Relaxed structures from a DFT study of Ta on Ti's site in TiO2 (P42/mnm)

They can include metastable forms and reference structures, such as a clean host or a free molecule. Learned potentials proposed many of the starting structures, and made any amorphous part.

A periodic cell (O52TaTi25, charge +1), relaxed in r2SCAN:
78
Lattice="9.1927 0 -2.9531 0 4.5963 -8.8593 4.5963 9.1927 0" pbc="T T T"
O 8.282 5.506 -10.317
Ti 6.856 6.918 -10.336
O 10.1 8.287 -10.329
O 8.297 10.083 -10.332
Ti 11.459 11.471 -10.317
O 10.093 12.887 -10.334
Ti 4.597 4.602 -8.861
O 1.408 6.003 -8.858
O 5.99 6.001 -8.856
O 10.594 5.995 -8.862
O 3.209 7.801 -8.861
O 7.793 7.795 -8.857
Ti 4.601 9.214 -8.867
Ti 9.193 9.165 -8.852
O 5.996 10.597 -8.859
O 10.587 10.587 -8.852
O 7.8 12.392 -8.862
O 12.389 12.389 -8.864
Ti 9.205 4.594 -8.79
O 0.911 3.687 -7.365
O 5.498 3.7 -7.383
O 3.698 5.499 -7.383
O 8.294 5.494 -7.372
Ti 2.333 6.918 -7.365
Ti 6.891 6.899 -7.382
O 5.498 8.301 -7.389
O 10.096 8.288 -7.381
O 3.696 10.096 -7.388
O 8.299 10.087 -7.381
O 12.895 10.094 -7.389
Ti 6.939 11.472 -7.38
Ti 11.492 11.504 -7.382
O 3.205 3.195 -5.905
O 7.792 3.2 -5.903
Ti 4.595 4.606 -5.915
Ti 9.18 4.583 -5.876
O 5.995 5.996 -5.904
O 10.586 5.989 -5.908
O 3.207 7.801 -5.902
O 7.8 7.791 -5.906
Ti 4.607 9.211 -5.935
Ti 9.206 9.184 -5.899
O 6 10.591 -5.908
O 10.586 10.593 -5.908
Ti 2.308 2.276 -4.434
Ti 6.854 2.322 -4.434
O 0.899 3.693 -4.421
O 5.494 3.701 -4.43
O 10.098 3.692 -4.424
O 3.697 5.5 -4.432
O 8.295 5.488 -4.421
Ti 2.302 6.894 -4.425
Ti 6.908 6.892 -4.432
Ti 11.461 6.868 -4.444
O 5.499 8.294 -4.441
O 10.096 8.29 -4.428
O 8.296 10.089 -4.429
O 12.878 10.1 -4.45
Ta 9.191 0.008 -2.953
O 5.992 1.396 -2.951
O 3.205 3.202 -2.96
O 7.798 3.191 -2.954
Ti 4.598 4.63 -2.959
O 5.999 5.994 -2.955
O 10.585 5.987 -2.951
O 3.2 7.791 -2.95
O 7.803 7.788 -2.955
O 12.385 7.787 -2.953
Ti 4.604 9.187 -3.016
O 1.406 1.398 -2.948
Ti 9.196 4.565 -2.941
Ti 9.192 9.183 -2.949
O 3.7 0.902 -1.478
Ti 2.338 2.323 -1.498
O 5.496 3.705 -1.482
O 3.693 5.501 -1.481
Ti 6.931 6.863 -1.475
O 5.508 8.282 -1.494

A periodic cell (O128TaTi63, charge +1), relaxed in r2SCAN:
192
Lattice="-9.1927 -9.1927 0 9.1927 -9.1927 0 0 -9.1927 11.8124" pbc="T T T"
O -1.399 -15.192 0
Ti -0.001 -13.793 0.001
O -3.202 -12.394 0
O 1.4 -12.393 0.001
O -5.999 -10.592 0.001
O -1.399 -10.592 0.001
O 3.2 -10.593 0
Ti -4.595 -9.193 -0.001
Ti 0 -9.193 0
Ti 4.595 -9.194 0.001
Ta 9.192 -9.191 -0.001
O -7.788 -7.788 0.001
O -3.2 -7.793 0
O 1.399 -7.794 -0.001
O 5.998 -7.795 -0.001
O -5.991 -5.992 0.001
O -1.4 -5.994 -0.001
O 3.201 -5.992 0
Ti -4.595 -4.596 0
Ti 0 -4.594 -0.001
Ti 4.595 -4.596 0
O -3.202 -3.202 -0.001
O 1.398 -3.194 0
O -1.405 -1.406 0
O -0.909 -17.479 1.494
Ti -2.327 -16.062 1.482
Ti 2.327 -16.064 1.5
O -3.7 -14.686 1.477
O 0.903 -14.692 1.477
O -5.494 -12.893 1.478
O -0.901 -12.892 1.476
O 3.698 -12.891 1.479
Ti -6.866 -11.515 1.485
Ti -2.297 -11.491 1.475
Ti 2.299 -11.494 1.476
Ti 6.87 -11.516 1.5
O -8.286 -10.1 1.495
O -3.698 -10.094 1.476
O 0.901 -10.094 1.473
O 5.498 -10.096 1.476
O -5.498 -8.291 1.477
O -0.9 -8.293 1.473
O 3.698 -8.293 1.476
Ti -2.299 -6.892 1.474
Ti 2.296 -6.896 1.473
O -3.697 -5.495 1.478
O 0.901 -5.495 1.475
O -0.903 -3.695 1.476
Ti 4.597 -13.789 2.95
Ti 0.001 -9.193 2.934
O 1.399 -7.794 2.95
Ti 0.002 -18.384 3.03
O -3.201 -16.984 2.957
O 1.398 -16.988 2.952
O -1.402 -15.186 2.956
O 3.201 -15.187 2.961
Ti -4.597 -13.791 2.971
Ti 0 -13.79 2.954
O -7.791 -12.393 2.957
O -3.202 -12.394 2.951
O 1.399 -12.392 2.953
O 5.994 -12.393 2.961
O -5.992 -10.595 2.958
O -1.399 -10.592 2.95
O 3.199 -10.593 2.953
O 7.795 -10.592 2.951
Ti -4.593 -9.193 2.954
Ti 4.594 -9.194 2.955
O -3.199 -7.794 2.951
O -1.398 -5.994 2.952
O 3.201 -5.993 2.951
Ti 0.001 -4.597 2.953
O 0.9 -19.286 4.445
O -0.901 -17.486 4.445
O 3.694 -17.487 4.43
Ti -2.305 -16.08 4.434
Ti 2.291 -16.096 4.447
O -3.699 -14.688 4.433
O 0.9 -14.692 4.43
O 5.496 -14.689 4.427
O -5.496 -12.891 4.433
O -0.901 -12.89 4.429
O 3.698 -12.89 4.428
O 8.294 -12.887 4.43
Ti -6.888 -11.5 4.437
Ti -2.301 -11.495 4.421
Ti 2.301 -11.494 4.428
Ti 6.905 -11.483 4.446
O -3.696 -10.094 4.429
O 0.901 -10.093 4.42
O 5.499 -10.093 4.43
O -0.9 -8.293 4.42
O 3.696 -8.293 4.429
Ti -2.3 -6.892 4.425
Ti 2.301 -6.891 4.42
O 0.9 -5.497 4.429
O -1.396 -19.783 5.913
Ti -0.002 -18.386 5.949
O -3.199 -16.986 5.908
O 1.396 -16.99 5.913
O -5.995 -15.188 5.905
O -1.4 -15.188 5.909
O 3.199 -15.188 5.907
Ti -4.598 -13.79 5.92
Ti 0 -13.789 5.906
Ti 4.599 -13.789 5.893
O -7.794 -12.392 5.909
O -3.199 -12.391 5.905
O 1.4 -12.392 5.904
O 5.995 -12.391 5.907
O -5.994 -10.593 5.91
O -1.397 -10.59 5.899
O 3.199 -10.593 5.904
Ti -4.596 -9.193 5.906
Ti 0.001 -9.193 5.864
Ti 4.596 -9.193 5.906
O -3.198 -7.794 5.902
O 1.396 -7.796 5.899
O -1.399 -5.995 5.903
Ti 0 -4.597 5.906
O -0.9 -22.082 7.383
Ti -2.301 -20.688 7.392
Ti 2.301 -20.686 7.388
O -3.696 -19.286 7.383
O 0.899 -19.286 7.393
O -5.499 -17.487 7.382
O -0.901 -17.486 7.393
O 3.696 -17.486 7.383
Ti -6.905 -16.096 7.366
Ti -2.302 -16.085 7.385
Ti 2.301 -16.085 7.392
Ti 6.889 -16.082 7.376
O -8.294 -14.692 7.382
O -3.698 -14.689 7.385
O 0.9 -14.69 7.383
O 5.496 -14.688 7.379
O -5.496 -12.891 7.385
O -0.9 -12.887 7.382
O 3.699 -12.891 7.38
Ti -2.291 -11.483 7.366
Ti 2.306 -11.499 7.379
O -3.694 -10.092 7.382
O 0.901 -10.093 7.368
O -0.899 -8.294 7.368
Ti 4.598 -13.789 8.841
Ti 0.002 -9.196 8.785
Ti -0.001 -22.981 8.859
O -3.201 -21.587 8.862
O 1.398 -21.585 8.861
O -1.399 -19.785 8.863
O 3.199 -19.785 8.861
Ti -4.596 -18.387 8.858
Ti -0.001 -18.387 8.879
Ti 4.594 -18.386 8.859
O -7.795 -16.988 8.861
O -3.199 -16.986 8.86
O 1.398 -16.987 8.862
O 5.992 -16.984 8.854
O -5.994 -15.186 8.851
O -1.399 -15.187 8.86
O 3.202 -15.186 8.861
O 7.791 -15.186 8.855
Ti -4.596 -13.789 8.862
Ti 0 -13.79 8.858
O -3.201 -12.392 8.851
O 1.402 -12.393 8.856
O -1.398 -10.592 8.86
O 3.201 -10.596 8.856
O 0.903 -23.884 10.336
O -0.901 -22.084 10.337
O 3.697 -22.084 10.334
Ti -2.297 -20.684 10.339
Ti 2.299 -20.687 10.339
O -3.699 -19.287 10.336
O 0.9 -19.287 10.339
O 5.498 -19.288 10.335
O -5.498 -17.483 10.336
O -0.901 -17.486 10.339
O 3.698 -17.485 10.337
O 8.284 -17.478 10.317
Ti -6.869 -16.061 10.312
Ti -2.3 -16.086 10.336
Ti 2.297 -16.088 10.338
Ti 6.866 -16.061 10.327
O -3.698 -14.688 10.334
O 0.901 -14.687 10.336
O 5.493 -14.687 10.335
O -0.903 -12.887 10.335
O 3.7 -12.893 10.335
Ti -2.325 -11.515 10.313
Ti 2.325 -11.519 10.331
O 0.908 -10.101 10.318

A periodic cell (O52TaTi25, charge +1), relaxed in HSE06:
78
Lattice="9.1927 0 -2.9531 0 4.5963 -8.8593 4.5963 9.1927 0" pbc="T T T"
Ta 9.192 4.601 -11.808
O 8.288 5.502 -10.319
Ti 6.855 6.923 -10.332
O 10.091 8.297 -10.332
O 8.306 10.078 -10.331
Ti 11.459 11.474 -10.314
O 10.085 12.895 -10.335
Ti 4.601 4.601 -8.859
O 1.41 6.003 -8.857
O 5.996 6.009 -8.856
O 10.601 6 -8.859
O 3.197 7.791 -8.86
O 7.787 7.79 -8.855
Ti 4.603 9.211 -8.865
O 6.004 10.6 -8.861
O 10.598 10.594 -8.856
O 7.793 12.383 -8.863
O 12.382 12.381 -8.859
Ti 9.205 4.595 -8.789
Ti 9.191 9.164 -8.847
O 0.909 3.692 -7.364
O 5.49 3.706 -7.382
O 3.704 5.491 -7.382
O 8.303 5.486 -7.376
Ti 2.33 6.915 -7.362
Ti 6.891 6.899 -7.381
O 5.49 8.306 -7.385
O 10.09 8.295 -7.381
O 3.704 10.087 -7.386
O 8.304 10.083 -7.381
O 12.901 10.088 -7.389
Ti 6.941 11.468 -7.379
Ti 11.489 11.506 -7.382
O 3.198 3.187 -5.906
O 7.784 3.194 -5.904
Ti 4.598 4.603 -5.913
Ti 9.178 4.584 -5.874
O 6.002 6.003 -5.906
O 10.597 5.997 -5.905
O 3.197 7.792 -5.908
O 7.792 7.785 -5.906
Ti 4.609 9.208 -5.934
Ti 9.205 9.187 -5.9
O 6.008 10.594 -5.906
O 10.596 10.601 -5.905
Ti 2.31 2.275 -4.433
Ti 6.851 2.325 -4.431
O 0.89 3.702 -4.424
O 5.489 3.705 -4.43
O 10.09 3.701 -4.426
O 3.703 5.493 -4.431
O 8.302 5.484 -4.427
Ti 2.302 6.895 -4.428
Ti 6.909 6.89 -4.435
Ti 11.463 6.871 -4.445
O 5.492 8.301 -4.436
O 10.089 8.297 -4.43
O 8.302 10.083 -4.43
O 12.886 10.094 -4.448
O 1.411 1.405 -2.952
O 3.195 3.194 -2.955
O 7.791 3.188 -2.952
Ti 4.6 4.629 -2.963
O 6.005 5.999 -2.956
O 10.597 5.997 -2.951
O 3.192 7.785 -2.955
O 7.796 7.781 -2.956
O 12.382 7.784 -2.954
Ti 4.601 9.187 -3.022
Ti 9.191 9.184 -2.951
O 6 1.405 -2.948
Ti 9.193 4.572 -2.945
O 3.708 0.893 -1.476
Ti 2.338 2.32 -1.501
O 5.487 3.711 -1.481
O 3.702 5.491 -1.481
Ti 6.933 6.859 -1.479
O 5.501 8.288 -1.494

A periodic cell (O52TaTi25, net moment 1 μB), relaxed in HSE06:
78
Lattice="9.1927 0 -2.9531 0 4.5963 -8.8593 4.5963 9.1927 0" pbc="T T T"
O 8.283 5.51 -10.335
Ti 6.858 6.918 -10.336
O 10.094 8.287 -10.315
O 8.3 10.087 -10.314
Ti 11.447 11.465 -10.311
O 10.09 12.893 -10.333
Ti 4.591 4.608 -8.868
O 5.981 6.018 -8.862
O 10.612 6.002 -8.855
O 7.772 7.803 -8.865
Ti 4.598 9.217 -8.864
Ti 9.185 9.154 -8.884
O 6.005 10.599 -8.861
O 10.597 10.594 -8.857
O 7.793 12.382 -8.858
O 12.379 12.38 -8.857
Ta 0.007 4.595 -8.839
Ti 9.2 4.597 -8.752
O 1.43 5.991 -8.847
O 3.216 7.782 -8.848
O 0.913 3.679 -7.379
O 5.495 3.706 -7.382
O 3.711 5.485 -7.377
O 8.267 5.528 -7.44
Ti 2.321 6.926 -7.361
Ti 6.886 6.889 -7.383
Ti 11.489 6.899 -7.381
O 5.487 8.312 -7.384
O 10.088 8.291 -7.379
O 3.703 10.092 -7.385
O 8.307 10.076 -7.379
O 12.9 10.091 -7.388
Ti 6.944 11.475 -7.379
Ti 11.498 11.512 -7.383
O 3.217 3.173 -5.913
O 7.772 3.187 -5.905
Ti 4.595 4.593 -5.919
Ti 9.185 4.582 -5.902
O 6.006 6.002 -5.903
O 10.609 6.005 -5.901
O 3.202 7.788 -5.904
O 7.79 7.783 -5.905
Ti 4.621 9.207 -5.934
Ti 9.206 9.196 -5.914
O 6.022 10.579 -5.909
O 10.591 10.595 -5.907
O 0.935 3.663 -4.487
Ti 2.297 2.279 -4.428
Ti 6.861 2.309 -4.433
O 5.49 3.71 -4.425
O 3.707 5.489 -4.432
Ti 6.935 6.877 -4.44
Ti 11.453 6.882 -4.443
O 5.481 8.311 -4.433
O 10.089 8.288 -4.427
O 8.312 10.073 -4.43
O 12.887 10.103 -4.443
O 10.124 3.664 -4.348
O 8.27 5.519 -4.349
O 5.994 1.407 -2.953
O 3.196 3.193 -2.952
O 7.778 3.189 -2.953
Ti 4.605 4.64 -2.962
Ti 9.189 4.571 -3.004
O 3.193 7.789 -2.952
O 12.381 7.784 -2.952
Ti 4.602 9.181 -3.017
Ti 9.18 9.188 -2.952
O 1.415 1.41 -2.949
O 5.99 6.01 -2.945
O 10.599 5.999 -2.948
O 7.786 7.796 -2.947
O 3.714 0.883 -1.474
Ti 2.327 2.346 -1.495
O 5.485 3.713 -1.482
O 3.698 5.489 -1.474
Ti 6.936 6.854 -1.479
O 5.499 8.294 -1.498

A periodic cell (O52TaTi25, charge +1), relaxed in DD-RSH-CAM:
78
Lattice="9.1927 0 -2.9531 0 4.5963 -8.8593 4.5963 9.1927 0" pbc="T T T"
O 8.293 5.497 -10.318
Ti 6.856 6.924 -10.332
O 10.087 8.298 -10.334
O 8.306 10.076 -10.333
Ti 11.458 11.472 -10.312
O 10.083 12.896 -10.335
Ti 4.6 4.601 -8.861
O 1.414 6.006 -8.859
O 6 6.012 -8.856
O 10.606 6.005 -8.858
O 3.194 7.787 -8.861
O 7.783 7.788 -8.855
Ti 4.6 9.211 -8.864
Ti 9.193 9.163 -8.852
O 6.01 10.6 -8.862
O 10.601 10.597 -8.856
O 7.791 12.378 -8.862
O 12.379 12.379 -8.857
Ti 9.206 4.597 -8.786
O 0.905 3.696 -7.363
O 5.487 3.709 -7.384
O 3.708 5.489 -7.383
O 8.306 5.484 -7.375
Ti 2.33 6.915 -7.365
Ti 6.89 6.899 -7.38
O 5.488 8.308 -7.386
O 10.084 8.3 -7.381
O 3.708 10.085 -7.385
O 8.309 10.078 -7.382
O 12.905 10.083 -7.389
Ti 6.942 11.466 -7.38
Ti 11.489 11.505 -7.382
O 3.196 3.182 -5.907
O 7.779 3.194 -5.904
Ti 4.595 4.603 -5.916
Ti 9.179 4.582 -5.875
O 6.005 6.005 -5.906
O 10.6 6.002 -5.903
O 3.192 7.786 -5.909
O 7.788 7.783 -5.906
Ti 4.61 9.209 -5.936
Ti 9.206 9.187 -5.897
O 6.014 10.595 -5.906
O 10.597 10.606 -5.905
Ti 2.311 2.276 -4.433
Ti 6.851 2.327 -4.431
O 0.888 3.705 -4.424
O 5.485 3.71 -4.429
O 10.086 3.704 -4.426
O 3.709 5.489 -4.43
O 8.305 5.481 -4.427
Ti 2.302 6.895 -4.427
Ti 6.908 6.89 -4.435
Ti 11.463 6.871 -4.444
O 5.487 8.305 -4.436
O 10.085 8.3 -4.428
O 8.306 10.08 -4.428
O 12.888 10.093 -4.448
Ta 9.193 0.004 -2.953
O 1.415 1.408 -2.955
O 3.192 3.19 -2.954
O 7.784 3.189 -2.951
Ti 4.599 4.63 -2.958
O 6.009 6 -2.956
O 10.6 6.001 -2.951
O 3.188 7.782 -2.956
O 7.794 7.777 -2.956
O 12.378 7.782 -2.952
Ti 4.599 9.188 -3.021
O 6.002 1.411 -2.949
Ti 9.195 4.572 -2.945
Ti 9.191 9.185 -2.949
O 3.71 0.892 -1.477
Ti 2.336 2.32 -1.501
O 5.487 3.713 -1.478
O 3.705 5.49 -1.479
Ti 6.933 6.86 -1.479
O 5.499 8.291 -1.497

A periodic cell (O52TaTi25, net moment 1 μB), relaxed in DD-RSH-CAM:
78
Lattice="9.1927 0 -2.9531 0 4.5963 -8.8593 4.5963 9.1927 0" pbc="T T T"
O 8.285 5.508 -10.332
Ti 6.854 6.924 -10.339
O 10.09 8.292 -10.314
O 8.304 10.082 -10.314
Ti 11.45 11.466 -10.312
O 10.085 12.896 -10.333
Ti 4.593 4.609 -8.868
O 5.983 6.021 -8.865
O 10.616 6.009 -8.857
O 7.77 7.8 -8.867
Ti 4.598 9.213 -8.86
Ti 9.188 9.156 -8.876
O 6.008 10.602 -8.862
O 10.598 10.595 -8.858
O 7.789 12.38 -8.859
O 12.373 12.374 -8.86
Ta 0.007 4.596 -8.838
Ti 9.199 4.597 -8.761
O 1.431 5.992 -8.845
O 3.214 7.779 -8.846
O 8.27 5.522 -7.461
O 0.912 3.683 -7.376
O 5.491 3.708 -7.386
O 3.714 5.483 -7.377
Ti 2.324 6.925 -7.358
Ti 6.897 6.881 -7.385
Ti 11.491 6.899 -7.379
O 5.488 8.312 -7.385
O 10.085 8.295 -7.379
O 3.708 10.088 -7.386
O 8.309 10.071 -7.378
O 12.904 10.088 -7.392
Ti 6.946 11.467 -7.38
Ti 11.495 11.509 -7.382
O 3.215 3.171 -5.916
O 7.761 3.175 -5.907
Ti 4.598 4.594 -5.919
Ti 9.186 4.583 -5.896
O 6.012 6 -5.904
O 10.619 6.015 -5.904
O 3.201 7.788 -5.904
O 7.791 7.775 -5.904
Ti 4.623 9.203 -5.935
Ti 9.203 9.193 -5.905
O 6.024 10.582 -5.912
O 10.591 10.594 -5.906
O 0.929 3.666 -4.508
Ti 2.291 2.292 -4.43
Ti 6.858 2.317 -4.436
O 5.483 3.71 -4.424
O 3.712 5.489 -4.434
Ti 6.94 6.868 -4.436
Ti 11.455 6.879 -4.443
O 5.484 8.314 -4.436
O 10.088 8.295 -4.425
O 8.31 10.072 -4.428
O 12.889 10.095 -4.444
O 10.122 3.665 -4.333
O 8.272 5.517 -4.335
O 1.413 1.415 -2.95
O 5.996 1.409 -2.953
O 3.189 3.195 -2.952
O 7.774 3.183 -2.952
Ti 4.6 4.638 -2.96
Ti 9.19 4.573 -2.994
O 3.195 7.791 -2.951
O 12.381 7.783 -2.953
Ti 4.602 9.185 -3.024
Ti 9.178 9.191 -2.95
O 5.992 6.012 -2.942
O 10.603 6.004 -2.945
O 7.783 7.792 -2.944
O 3.713 0.884 -1.474
Ti 2.317 2.351 -1.492
O 5.481 3.716 -1.482
O 3.705 5.489 -1.472
Ti 6.938 6.853 -1.479
O 5.495 8.3 -1.498
